Crystal record: SiCN2 (Pmn21)

This crystal was built from CN (Pnnm) by replacing 50% of the C by Si in an ordered pattern.

How was it computed?
Structure relaxed by r2SCAN in our DFT code. Also run on that structure: the hybrid HSE06 (VASP). Relaxed separately: PBEsol (our DFT code).

Computing times, on virtual CPUs of a shared AMD EPYC server
Method | k-points | One run
r2SCAN (our DFT code) | 6×5×11 | 46 s on 1 CPU
PBEsol (our DFT code) | 6×5×11 | 36 s on 1 CPU
MS0 (VASP) | 6×5×11 | not given
r2SCAN+D3(BJ) (our DFT code) | 6×5×11 | 16 s on 1 CPU
HSE06 (VASP) | 4×3×6 | not given
HISS (our DFT code) | 4×3×6 | 58 s on 1 CPU
RPA@r2SCAN (VASP) | n/a | not given
One run is the wall time to compute the 8-atom cell from scratch, at fixed geometry with those k-points, plus any analysis of its bands, orbitals and charges, which differs between methods. The RPA's time for a cell covers about twenty starts of its program, on the primitive cell and several k-meshes, which count as one run.

The formation energy's elemental references include diamond-cubic C.

What does the calculation predict?
Band gap (eV): r2SCAN gives 1.96, HSE06 gives 2.77, PBEsol gives 1.37
Formation energy (eV/atom): r2SCAN gives −0.068, PBEsol gives −0.108
Volume per atom (Å³): r2SCAN gives 8.93, PBEsol gives 8.93
Mean static permittivity: r2SCAN gives 7.8, PBEsol gives 8.4
Bulk modulus (GPa): PBEsol gives 203
Harmonic-mean electron mass (m_e): r2SCAN gives 0.589, PBEsol gives 0.631

In r2SCAN the gap is indirect; the valence edge is mainly N p and C p. The hybrid HISS in our DFT code disagrees on the band gap, giving 3.49 eV. The cohesive energies that follow leave out zero-point motion and spin-orbit coupling. Auxiliary-field quantum Monte Carlo (AFQMC, in our DFT code with VASP) gives a cohesive energy of 5.54 ± 0.07 eV/atom at the r2SCAN geometry, while PBEsol gives 6.12, r2SCAN gives 5.50, Hartree-Fock gives 3.15 and the RPA on Hartree-Fock's orbitals gives 5.05.

What is known of its stability?
At 0 K, r2SCAN finds no imaginary vibration at the zone centre. Its r2SCAN energy of mixing from CN and SiN in the Pnnm structure is +252 meV/atom. The RPA's numerical error is about 5 meV per atom in a crystal with a clear gap and 15 in one without, or at times three times that, so it doesn't resolve smaller differences. In RPA@r2SCAN (VASP), at the r2SCAN geometry, this crystal's formation energy from the elements is 0.019 eV/atom, and its energy of mixing from CN and SiN in the Pnnm structure is 250.5 meV/atom.

Where are the atoms?
The crystal is orthorhombic (Pmn21). Its primitive cell in extended XYZ format, in Å:
8
Lattice="4.4277 0 0 0 6.1286 0 0 0 2.6335" pbc="T T T"
Si 0.202 0.922 0
Si 2.012 3.986 1.317
C 4.269 5.17 0
C 2.373 2.106 1.317
N 1.045 4.345 0
N 3.151 1.82 0
N 3.49 4.885 1.317
N 1.169 1.28 1.317

Si has 1 C at 1.92 and 3 N at 1.67 to 1.73 Å.